Crystal record: K6NCl3 (Fm-3m)

This crystal was built from Tl6NI3 (Fm-3m; itself made from Li6NBr3 by substitution) by replacing Tl by K, then replacing I by Cl.

We optimised the atoms and lattice with plane-wave PBEsol in VASP, keeping the symmetry. We then ran the hybrid r2SCANh (VASP) on the result. For comparison we relaxed it with the machine-learned potential PET-MAD-S 1.6.

Computing times, on virtual CPUs of a shared server
Method | k-points | One run
PBEsol (VASP) | 4×4×4 | 2.7 min on 1 CPU
r2SCANh (VASP) | 2×2×2 | 9 min on 1 CPU
PET-MAD-S 1.6 | n/a | under 1 s on 1 CPU
One run is the wall time to compute the 10-atom cell from scratch, at fixed geometry with those k-points, plus any analysis of its bands, orbitals and charges, which differs between methods.

A machine-learned potential finds that this structure, once disturbed, distorts and gains at least 90 meV per atom.

Method | Band gap (eV) | Formation energy (eV/atom) | Volume per atom (Å³) | Highest TO phonon at Γ (cm⁻¹)
PBEsol | 0.00 | −0.899 | 35.21 | 324
r2SCANh | 0.54 | n/a | n/a | n/a
PET-MAD-S 1.6 | n/a | −1.083 | 35.42 | 346

It has no band gap in PBEsol.

At 0 K, PBEsol finds it unstable, with imaginary vibration at the zone centre (down to 65i cm⁻¹).

data_K6NCl3
_symmetry_space_group_name_H-M 'Fm-3m'
_symmetry_Int_Tables_number 225
_cell_length_a 11.209
_cell_length_b 11.209
_cell_length_c 11.209
_cell_angle_alpha 90
_cell_angle_beta 90
_cell_angle_gamma 90
loop_
_atom_site_label
_atom_site_fract_x
_atom_site_fract_y
_atom_site_fract_z
N1 0 0 0.5
Cl1 0.25 0.25 0.25
Cl2 0 0 0
K1 0 0 0.2686

K has 5 Cl at 3.01 to 3.97 and 1 N at 2.59 Å.